Hf6NO (P3)

Hf6NO was derived from Hf6NO (R-3) by rearranging the N and O atoms into a pattern of space group P3.

Our DFT code relaxed the cell in r2SCAN, with our DFT code's soft PAW datasets, plane waves to 500 eV, Gaussian smearing of 0.1 eV. That geometry also served for the hybrid HSE06 (our DFT code). A copy was also relaxed with PBEsol (our DFT code).

Computing times, on virtual CPUs of a shared AMD EPYC server
Method | k-points | One run
r2SCAN (our DFT code) | 7×7×2 | 5.8 min on 2 CPUs
r2SCAN (VASP) | 7×7×2 | not given
PBEsol (our DFT code) | 7×7×2 | 2.5 min on 2 CPUs
OFR2 (VASP) | 7×7×2 | not given
HSE06 (our DFT code) | 7×7×2 | 5.1 min on 16 CPUs
One run is the wall time to compute the 24-atom cell from scratch, at fixed geometry with those k-points, plus any analysis of its bands, orbitals and charges, which differs between methods.

HSE06 tends to make a metal's bands too wide and its moments too large, so a GGA is often nearer to measurement. The density of states is a broadened average over interpolated bands, and can be 20% or more from the value at the Fermi level itself.

Method | Formation energy (eV/atom) | Volume per atom (Å³) | Density of states within 0.4 eV of E_F (states/eV per atom)
r2SCAN | −1.253 | 17.24 | 0.48
HSE06 | n/a | n/a | 0.34
PBEsol | −1.223 | 16.86 | 0.55

It has no band gap in r2SCAN, and the states at the Fermi level are mainly Hf d. It has none in HSE06 either.

At 0 K, the machine-learned potential MACE-MPA-0 finds no imaginary vibration at the zone centre.

data_Hf6NO
_symmetry_space_group_name_H-M 'P3'
_symmetry_Int_Tables_number 143
_cell_length_a 5.561
_cell_length_b 5.561
_cell_length_c 15.449
_cell_angle_alpha 90
_cell_angle_beta 90
_cell_angle_gamma 120
loop_
_atom_site_label
_atom_site_fract_x
_atom_site_fract_y
_atom_site_fract_z
N1 0 0 0.5004
N2 0.6667 0.3333 0.167
O1 0.3333 0.6667 0.8327
N3 0 0 0.9993
O2 0.6667 0.3333 0.667
O3 0.3333 0.6667 0.3337
Hf1 0.323 0.3296 0.4175
Hf2 0.3334 0.322 0.0831
Hf3 0.0001 0.6616 0.7498
Hf4 0.329 0.006 0.5834
Hf5 0.3444 0.0043 0.2499
Hf6 0.0061 0.3286 0.9164